Monoclinic SnGeSb4S3Te5 from first principles

This crystal was built from Ge2Sb4S3Te5 (Pm; itself made from GeSb2Te4 by substitution) by replacing 50% of the Ge by Sn in an ordered pattern.

The geometry is from rev-vdW-DF2 (VASP, 500 eV cutoff) under symmetry constraints.

Computing times, on virtual CPUs of a shared server
Method | k-points | One run
rev-vdW-DF2 (VASP) | 4×6×2 | 3.2 min on 12 CPUs
r2SCAN+rVV10 (VASP) | 4×6×2 | 4.4 min on 16 CPUs
PBE0 (VASP) | 2×3×1 | 2.1 min on 12 CPUs
One run is the wall time to compute the 14-atom cell from scratch, at fixed geometry with those k-points, plus any analysis of its bands, orbitals and charges, which differs between methods.

The formation energy's elemental references include the S8 molecule.

Monoclinic, Pm (No. 6), with a = 7.051 Å, b = 4.149 Å, c = 14.171 Å, β = 101.3°
S 1a (0.873, 0, 0.6321), 1a (0.722, 0, 0.1068), 1a (0.301, 0, 0.8893)
Sn 1a (0.556, 0, 0.7096)
Ge 1b (0.055, 1/2, 0.7092)
Sb 1a (0.453, 0, 0.3006), 1a (0.004, 0, 0.0036), 1b (0.901, 1/2, 0.2542), 1b (0.496, 1/2, 0.9863)
Te 1a (0.109, 0, 0.3878), 1b (0.332, 1/2, 0.5842), 1b (0.668, 1/2, 0.4255), 1b (0.232, 1/2, 0.1444), 1b (0.798, 1/2, 0.8662)

Sn has 2 S at 2.68 to 3.40 and 4 Te at 2.98 to 3.26 Å; Ge has 2 S at 2.57 and 2 Te at 2.88 to 3.13 Å.

Its rev-vdW-DF2 energy of mixing from Ge2Sb4S3Te5 and Sn2Sb4S3Te5 in the Pm structure is +8 meV/atom.

Method | Formation energy (eV/atom) | Volume per atom (Å³)
rev-vdW-DF2 | −0.188 | 29.04

It has no band gap in rev-vdW-DF2.